Relaxed structures: FePd9Ag2

One point defect at a time was put into FePd9Ag2: Ag-on-Pd antisite (site 1 of 4); Ag vacancy; H interstitial. The perfect cell has 24 atoms. Its lattice was held, and the atoms relaxed.

FePd9Ag2 (P4/mmm), spin-polarized, relaxed in PBEsol:
{"group": "P4/mmm", "cell": {"a": 3.901, "c": 11.567}, "sites": [["Ag", "2g", 0, 0, 0.33], ["Fe", "1a", 0, 0, 0], ["Pd", "1c", 0.5, 0.5, 0], ["Pd", "2e", 0, 0.5, 0.5], ["Pd", "2h", 0.5, 0.5, 0.3289], ["Pd", "4i", 0, 0.5, 0.1578]]}

A neutral Ag-on-Pd antisite (site 1 of 4) in FePd9Ag2 (P4/mmm), 24-atom cell, spin-polarized, relaxed in PBEsol:
{"group": "I4/mmm", "cell": {"a": 5.517, "c": 23.134}, "sites": [["Ag", "2a", 0, 0, 0], ["Ag", "8g", 0, 0.5, 0.1652], ["Fe", "4c", 0, 0.5, 0], ["Pd", "2b", 0, 0, 0.5], ["Pd", "4e", 0, 0, 0.1646], ["Pd", "4e", 0, 0, 0.3347], ["Pd", "8f", 0.25, 0.25, 0.25], ["Pd", "16m", 0.2491, 0.2491, 0.4206]]}

A neutral Ag vacancy in FePd9Ag2 (P4/mmm), 24-atom cell, spin-polarized, relaxed in PBEsol:
{"group": "I4mm", "cell": {"a": 5.517, "c": 23.134}, "sites": [["Ag", "2a", 0, 0, 0.3343], ["Ag", "2a", 0, 0, 0.6651], ["Ag", "2a", 0, 0, 0.8329], ["Fe", "2a", 0, 0, 0.0011], ["Fe", "2a", 0, 0, 0.5023], ["Pd", "4b", 0, 0.5, 0.0013], ["Pd", "4b", 0, 0.5, 0.1644], ["Pd", "4b", 0, 0.5, 0.3341], ["Pd", "8c", 0.2459, 0.2459, 0.2473], ["Pd", "8c", 0.2468, 0.2468, 0.0814], ["Pd", "8c", 0.2498, 0.2498, 0.9212]]}

A neutral H interstitial in FePd9Ag2 (P4/mmm), 24-atom cell, spin-polarized, relaxed in PBEsol:
{"group": "I4/mmm", "cell": {"a": 5.517, "c": 23.134}, "sites": [["Ag", "8g", 0, 0.5, 0.0856], ["Fe", "4d", 0, 0.5, 0.25], ["H", "2b", 0, 0, 0.5], ["Pd", "4e", 0, 0, 0.0863], ["Pd", "4e", 0, 0, 0.2502], ["Pd", "4e", 0, 0, 0.4133], ["Pd", "8h", 0.2475, 0.2475, 0], ["Pd", "16m", 0.2498, 0.2498, 0.1715]]}
